Trigonal Zr2Si3C4Ge from first principles

This crystal was derived from Sn2Si3C4Ge (P3m1; itself made from SiC by substitution) by replacing Sn by Zr.

Structure relaxed by rev-vdW-DF2 in the program VASP.

Computing times, on virtual CPUs of a shared server
Method | k-points | Work | Runs | Total CPU time
rev-vdW-DF2 (VASP) | 12×12×2 | 4 cells of 10 atoms, relaxed | 22 | 89 min
LAK (VASP) | 12×12×2 | 4 cells of 10 atoms, fixed geometry | 15 | 95 min
This crystal was computed as one of a series. A total includes any relaxation, mostly from another method's geometry, and further runs for band edges, spin states, other properties or references, whose cells and meshes can differ.

A machine-learned potential finds that this structure, once disturbed, distorts and gains at least 67 meV per atom. The formation energy's elemental references include diamond-cubic C. The density of states is a broadened average over interpolated bands, and can be 20% or more from the value at the Fermi level itself.

Property | rev-vdW-DF2
Formation energy (eV/atom) | −0.104
Volume per atom (Å³) | 13.76
Density of states at E_F (states/eV per atom) | 0.17

It has no band gap in rev-vdW-DF2, and the states at the Fermi level are mainly Zr d.

The crystal is trigonal (P3m1). Its primitive cell in fractional coordinates:
a, b, c = 3.171, 3.171, 15.807 Å; α, β, γ = 90°, 90°, 120°
C 0 0 0.9681
C 0.6667 0.3333 0.2842
C 0.3333 0.6667 0.1266
C 0.3333 0.6667 0.8107
Si 0 0 0.8459
Si 0.3333 0.6667 0.0056
Si 0.6667 0.3333 0.1649
Ge 0 0 0.5227
Zr 0 0 0.3491
Zr 0.3333 0.6667 0.6722